Relaxed structures: Sc4RuInGa2

One point defect at a time was put into Sc4RuInGa2: In-on-Sc antisite (8-fold site); Ga vacancy; Ru vacancy. The perfect cell has 32 atoms. Its lattice was held, and the atoms relaxed.

Sc4RuInGa2 (R-3m), relaxed in r2SCAN:
{"group": "R-3m", "cell": {"a": 4.752, "c": 23.171}, "sites": [["Ga", "6c", 0, 0, 0.2499], ["In", "3b", 0, 0, 0.5], ["Ru", "3a", 0, 0, 0], ["Sc", "6c", 0, 0, 0.1174], ["Sc", "6c", 0, 0, 0.3702]]}

Sc4RuInGa2 (R-3m), relaxed in PBEsol:
{"group": "R-3m", "cell": {"a": 4.71, "c": 22.97}, "sites": [["Ga", "6c", 0, 0, 0.2496], ["In", "3b", 0, 0, 0.5], ["Ru", "3a", 0, 0, 0], ["Sc", "6c", 0, 0, 0.1173], ["Sc", "6c", 0, 0, 0.3702]]}

Sc4RuInGa2 (R-3m), relaxed in r2SCAN+rVV10+SOC:
{"group": "R-3m", "cell": {"a": 4.734, "c": 23.087}, "sites": [["Ga", "6c", 0, 0, 0.2499], ["In", "3b", 0, 0, 0.5], ["Ru", "3a", 0, 0, 0], ["Sc", "6c", 0, 0, 0.1177], ["Sc", "6c", 0, 0, 0.3703]]}

A neutral In-on-Sc antisite (8-fold site) in Sc4RuInGa2 (R-3m), 32-atom cell, relaxed in r2SCAN:
{"group": "R3m", "cell": {"a": 9.504, "c": 23.171}, "sites": [["Ga", "3a", 0, 0, 0.2481], ["Ga", "3a", 0, 0, 0.7452], ["Ga", "9b", 0.1711, 0.3422, 0.5856], ["Ga", "9b", 0.1722, 0.3445, 0.0855], ["In", "3a", 0, 0, 0.108], ["In", "3a", 0, 0, 0.4989], ["In", "9b", 0.1726, 0.3451, 0.8337], ["Ru", "3a", 0, 0, 0.989], ["Ru", "9b", 0.1683, 0.3366, 0.3355], ["Sc", "3a", 0, 0, 0.3687], ["Sc", "3a", 0, 0, 0.6281], ["Sc", "3a", 0, 0, 0.8757], ["Sc", "9b", 0.1677, 0.3354, 0.2179], ["Sc", "9b", 0.1679, 0.3357, 0.9631], ["Sc", "9b", 0.1687, 0.3373, 0.7051], ["Sc", "9b", 0.1695, 0.3391, 0.453]]}

A neutral In-on-Sc antisite (8-fold site) in Sc4RuInGa2 (R-3m), 32-atom cell, relaxed in PBEsol:
{"group": "R3m", "cell": {"a": 9.419, "c": 22.97}, "sites": [["Ga", "3a", 0, 0, 0.248], ["Ga", "3a", 0, 0, 0.7455], ["Ga", "9b", 0.171, 0.3421, 0.5853], ["Ga", "9b", 0.1722, 0.3444, 0.0857], ["In", "3a", 0, 0, 0.1087], ["In", "3a", 0, 0, 0.499], ["In", "9b", 0.1721, 0.3442, 0.8338], ["Ru", "3a", 0, 0, 0.9889], ["Ru", "9b", 0.1685, 0.337, 0.3355], ["Sc", "3a", 0, 0, 0.3687], ["Sc", "3a", 0, 0, 0.6282], ["Sc", "3a", 0, 0, 0.8754], ["Sc", "9b", 0.1676, 0.3351, 0.2179], ["Sc", "9b", 0.1676, 0.3353, 0.9632], ["Sc", "9b", 0.1686, 0.3373, 0.7051], ["Sc", "9b", 0.1695, 0.3389, 0.4528]]}

A neutral Ga vacancy in Sc4RuInGa2 (R-3m), 32-atom cell, relaxed in r2SCAN:
{"group": "R3m", "cell": {"a": 9.504, "c": 23.171}, "sites": [["Ga", "3a", 0, 0, 0.7452], ["Ga", "9b", 0.167, 0.334, 0.5826], ["Ga", "9b", 0.17, 0.3401, 0.0841], ["In", "3a", 0, 0, 0.4982], ["In", "9b", 0.1705, 0.3409, 0.8347], ["Ru", "3a", 0, 0, 0.9973], ["Ru", "9b", 0.1695, 0.339, 0.3353], ["Sc", "3a", 0, 0, 0.1143], ["Sc", "3a", 0, 0, 0.3602], ["Sc", "3a", 0, 0, 0.6275], ["Sc", "3a", 0, 0, 0.8808], ["Sc", "9b", 0.0141, 0.5071, 0.8865], ["Sc", "9b", 0.1669, 0.3339, 0.7038], ["Sc", "9b", 0.1675, 0.3351, 0.9633], ["Sc", "9b", 0.1675, 0.3351, 0.452]]}

A neutral Ga vacancy in Sc4RuInGa2 (R-3m), 32-atom cell, relaxed in PBEsol:
{"group": "R3m", "cell": {"a": 9.419, "c": 22.97}, "sites": [["Ga", "3a", 0, 0, 0.7467], ["Ga", "9b", 0.0009, 0.5005, 0.2485], ["Ga", "9b", 0.1694, 0.3389, 0.0844], ["In", "3a", 0, 0, 0.4989], ["In", "9b", 0.1694, 0.3389, 0.8342], ["Ru", "3a", 0, 0, 0.998], ["Ru", "9b", 0.1695, 0.3391, 0.3353], ["Sc", "3a", 0, 0, 0.1152], ["Sc", "3a", 0, 0, 0.3603], ["Sc", "3a", 0, 0, 0.628], ["Sc", "3a", 0, 0, 0.8816], ["Sc", "9b", 0.0161, 0.5081, 0.8865], ["Sc", "9b", 0.1669, 0.3338, 0.4517], ["Sc", "9b", 0.167, 0.334, 0.7035], ["Sc", "9b", 0.1673, 0.3346, 0.9632]]}

A neutral Ru vacancy in Sc4RuInGa2 (R-3m), 32-atom cell, relaxed in r2SCAN:
{"group": "R-3m", "cell": {"a": 9.504, "c": 23.171}, "sites": [["Ga", "6c", 0, 0, 0.2492], ["Ga", "18h", 0.0042, 0.5021, 0.7497], ["In", "3b", 0, 0, 0.5], ["In", "9d", 0, 0.5, 0.5], ["Ru", "9e", 0, 0.5, 0], ["Sc", "6c", 0, 0, 0.1163], ["Sc", "6c", 0, 0, 0.3702], ["Sc", "18h", 0.0003, 0.5002, 0.3697], ["Sc", "18h", 0.0008, 0.5004, 0.1169]]}

A neutral Ru vacancy in Sc4RuInGa2 (R-3m), 32-atom cell, relaxed in PBEsol:
{"group": "R-3m", "cell": {"a": 9.419, "c": 22.97}, "sites": [["Ga", "6c", 0, 0, 0.249], ["Ga", "18h", 0.0032, 0.5016, 0.7503], ["In", "3b", 0, 0, 0.5], ["In", "9d", 0, 0.5, 0.5], ["Ru", "9e", 0, 0.5, 0], ["Sc", "6c", 0, 0, 0.1158], ["Sc", "6c", 0, 0, 0.37], ["Sc", "18h", 0.0004, 0.5002, 0.1168], ["Sc", "18h", 0.0004, 0.5002, 0.6304]]}

A neutral Ru vacancy in Sc4RuInGa2 (R-3m), 32-atom cell, relaxed in r2SCAN+rVV10+SOC:
{"group": "R-3m", "cell": {"a": 9.469, "c": 23.087}, "sites": [["Ga", "6c", 0, 0, 0.2493], ["Ga", "18h", 0.0037, 0.5019, 0.7497], ["In", "3b", 0, 0, 0.5], ["In", "9d", 0, 0.5, 0.5], ["Ru", "9e", 0, 0.5, 0], ["Sc", "6c", 0, 0, 0.1162], ["Sc", "6c", 0, 0, 0.3702], ["Sc", "18h", 0.0004, 0.5002, 0.6302], ["Sc", "18h", 0.0007, 0.5003, 0.1172]]}
